Relaxed structures from a DFT study of Zn on Ca's site in CaF2 (Fm-3m)

They can include metastable forms and reference structures, such as a clean host or a free molecule. Learned potentials proposed many of the starting structures, and made any amorphous part.

A periodic cell (Ca19F40Zn), relaxed in DD-RSH-CAM:
60
Lattice="-2.7192 5.4383 8.1575 8.1575 5.4383 2.7192 -8.1575 5.4383 -2.7192" pbc="T T T"
F -6.968 6.61 -1.541
F -4.142 6.808 -1.355
Ca -2.697 2.704 0.028
Ca -5.449 5.407 -0.023
Ca -2.719 8.168 -0.031
Zn -0.01 10.874 0.004
F -1.188 9.701 1.192
F -4.076 4.069 1.346
F -6.787 6.814 1.288
F -1.354 6.885 1.34
F 1.344 3.992 1.353
F -1.36 4.148 1.383
F 4.037 4.083 1.363
F 1.384 6.729 1.359
F -4.08 6.791 1.379
F 1.443 9.422 1.434
F -4.011 9.504 1.369
Ca -0.027 2.709 2.716
Ca 2.723 5.42 2.724
Ca -2.724 5.46 2.721
Ca -5.439 8.159 2.718
Ca 0.03 8.175 2.698
Ca -2.701 10.91 2.709
F -1.364 6.796 4.033
F -1.364 9.511 4.016
F -1.353 4.071 4.142
F 1.379 4.088 4.078
F -4.089 6.814 4.146
F 1.349 6.811 4.077
F 4.046 6.783 4.072
F -6.867 9.504 4.068
F -4.099 9.527 4.077
F 1.354 9.536 4.113
F -1.354 12.236 4.119
F -4.065 12.251 4.08
F 6.727 6.889 4.159
F -9.694 9.714 4.253
Ca -0.019 5.473 5.449
Ca -2.689 8.15 5.438
Ca 2.72 8.16 5.437
Ca -5.441 10.86 5.432
Ca 0.008 10.9 5.435
Ca -2.749 13.616 5.459
F -1.279 6.902 6.705
F 1.398 6.783 6.803
F -4.062 9.432 6.802
F -6.754 9.521 6.792
F 1.358 9.507 6.81
F 4.085 9.536 6.763
F -1.358 9.594 6.773
F -4.101 12.169 6.795
F 1.361 12.231 6.778
F -1.365 12.33 6.813
F -3.904 6.612 6.971
Ca -0.021 8.141 8.127
Ca 2.729 10.847 8.175
Ca -2.719 10.879 8.156
Ca -0.001 13.609 8.187
F 3.996 9.427 9.446
F 1.425 12.246 9.511

A periodic cell (Ca19F40Zn, charge -1, net moment 1 μB), relaxed in DD-RSH-CAM:
60
Lattice="-2.7192 5.4383 8.1575 8.1575 5.4383 2.7192 -8.1575 5.4383 -2.7192" pbc="T T T"
F -6.697 6.893 -1.257
Ca -2.709 2.709 -0.008
Ca -5.444 5.441 -0.011
Ca -2.711 8.172 -0.007
F -4.083 4.075 1.343
F -1.366 4.103 1.338
F -4.083 6.8 1.342
F -1.365 6.779 1.338
F 1.339 4.102 1.364
F 4.04 4.087 1.369
F -6.799 6.797 1.403
F 1.34 6.778 1.366
F 4.039 6.797 1.371
F -4.122 9.521 1.357
F -1.46 9.429 1.455
F 1.458 9.428 1.459
Ca -0.005 2.708 2.71
Ca -2.719 5.441 2.695
Ca 2.696 5.439 2.718
Ca -5.438 8.159 2.718
Ca -0.006 8.172 2.708
Ca -2.708 10.878 2.712
F -1.372 4.084 4.037
F -4.077 6.797 4.034
F -1.369 6.794 4.039
F -9.415 9.427 3.979
F 1.343 4.08 4.083
F 1.344 6.805 4.083
F 4.036 6.793 4.078
F -6.754 9.522 4.079
F -4.062 9.518 4.073
F -1.347 9.522 4.117
F 1.36 9.525 4.121
F -4.063 12.243 4.073
F -1.349 12.232 4.117
F 6.697 6.892 4.175
Ca -0.01 5.439 5.443
Ca -2.712 8.147 5.446
Ca 2.72 8.16 5.437
Ca -5.414 10.878 5.437
Ca -2.711 13.609 5.447
Ca 0 10.88 5.461
F -4.176 6.89 6.695
F -1.259 6.889 6.7
F 1.402 6.793 6.797
F -6.758 9.525 6.787
F -4.057 9.54 6.791
F -1.352 9.54 6.816
F 1.364 9.514 6.813
F 4.079 9.526 6.755
F -6.756 12.235 6.784
F -4.058 12.217 6.79
F -1.353 12.216 6.818
F 1.365 12.239 6.814
Zn -2.721 5.438 8.154
Ca -0.01 8.147 8.164
Ca -2.718 10.879 8.156
Ca 2.725 10.879 8.167
Ca -0.008 13.61 8.162
F 3.983 9.429 9.416

A periodic cell (Ca19F40Zn, charge -2), relaxed in DD-RSH-CAM:
60
Lattice="-2.7192 5.4383 8.1575 8.1575 5.4383 2.7192 -8.1575 5.4383 -2.7192" pbc="T T T"
F -6.556 7.025 -1.103
Ca -2.724 2.711 -0.018
Ca -5.437 5.439 0.006
Ca 0.001 5.439 0.001
Ca -2.724 8.168 -0.018
F -4.089 4.075 1.315
F -1.376 4.124 1.3
F -4.089 6.804 1.315
F -1.376 6.754 1.3
F 1.3 4.123 1.378
F 3.985 4.097 1.385
F 1.3 6.754 1.378
F 3.985 6.781 1.384
F -4.185 9.532 1.353
F -6.803 6.785 1.467
F -1.618 9.288 1.605
F 1.603 9.29 1.618
Ca -0.018 2.711 2.726
Ca -2.717 5.439 2.662
Ca 2.662 5.439 2.719
Zn 8.156 5.437 2.719
Ca -5.437 8.159 2.72
Ca -0.017 8.168 2.726
Ca -2.724 10.878 2.72
F -9.258 9.29 3.837
F -1.383 4.097 3.985
F -4.071 6.785 3.972
F -1.383 6.782 3.985
F 1.316 4.075 4.091
F 1.315 6.804 4.091
F 3.972 6.785 4.072
F -6.689 9.532 4.086
F -4.033 9.513 4.068
F -4.033 12.242 4.068
F -1.334 9.536 4.175
F 1.354 9.532 4.187
F -1.334 12.22 4.174
F 6.541 7.027 4.322
Ca 0.006 5.439 5.439
Ca -2.699 8.149 5.433
Ca 2.72 8.159 5.439
Ca -5.379 10.878 5.44
Ca -2.699 13.606 5.433
Ca 0 10.878 5.497
F -4.32 7.027 6.541
F -1.103 7.025 6.558
F 4.087 9.532 6.691
F 1.467 6.785 6.806
F -6.702 9.535 6.774
F 1.372 9.513 6.844
F -4.017 9.562 6.781
F -6.703 12.22 6.775
F -4.017 12.192 6.781
F 1.372 12.242 6.843
F -1.34 9.562 6.859
F -1.341 12.193 6.859
Ca 0.007 8.149 8.177
Ca 2.72 10.878 8.152
Ca 0.007 13.606 8.177
F 3.836 9.288 9.258

A periodic cell (Ca19F40Zn, charge +1, atomic moments summing to 0.9 μB), relaxed in r2SCAN:
60
Lattice="-2.7192 5.4383 8.1575 8.1575 5.4383 2.7192 -8.1575 5.4383 -2.7192" pbc="T T T"
F -6.92 6.706 -1.504
F -4.112 6.787 -1.35
F -4.085 4.05 -1.349
Ca -2.689 2.708 0.033
Ca -5.47 5.416 -0.043
Ca 0.008 5.426 0.005
Ca -2.698 8.126 0.013
Zn -0.226 10.9 0.234
F 1.291 9.489 1.232
F -6.807 6.784 1.318
F -1.341 6.798 1.349
F -1.334 9.583 1.336
F 1.397 4.037 1.357
F -4.078 4.071 1.351
F -1.336 4.066 1.4
F 1.404 6.748 1.356
F -4.085 6.77 1.364
F -4.054 9.478 1.369
Ca 0.001 2.695 2.72
Ca -2.716 5.427 2.721
Ca 2.777 5.414 2.714
Ca -5.456 8.119 2.704
Ca 0.004 8.157 2.684
Ca -2.761 10.858 2.738
F 1.399 4.07 4.042
F 1.402 6.817 4.026
F -6.946 9.477 4.049
F 1.339 9.518 4.04
F 6.794 6.75 4.104
F -4.08 6.785 4.108
F -1.348 6.79 4.051
F 4.093 6.787 4.085
F -4.158 9.499 4.081
F -1.393 9.499 4.066
F -4.114 12.215 4.076
F -1.383 12.209 4.082
F -1.333 4.046 4.205
Ca 0.114 5.476 5.312
Ca -2.771 8.17 5.397
Ca 2.72 8.169 5.418
Ca -5.489 10.852 5.437
Ca 0.004 10.874 5.431
Ca -2.791 13.538 5.39
F -1.244 6.923 6.679
F 1.369 6.788 6.779
F -4.086 9.478 6.8
F -1.354 9.488 6.787
F 1.375 9.514 6.801
F 4.089 9.501 6.799
F -4.1 12.184 6.78
F 1.375 12.199 6.812
F -1.362 12.396 6.801
F -3.913 6.697 6.937
F -1.528 5.001 6.966
Ca 0.058 8.174 8.195
Ca 2.794 10.843 8.197
Ca 0.063 13.531 8.228
F 1.431 9.499 9.523
F 1.451 12.217 9.527
F 4.212 9.478 9.599
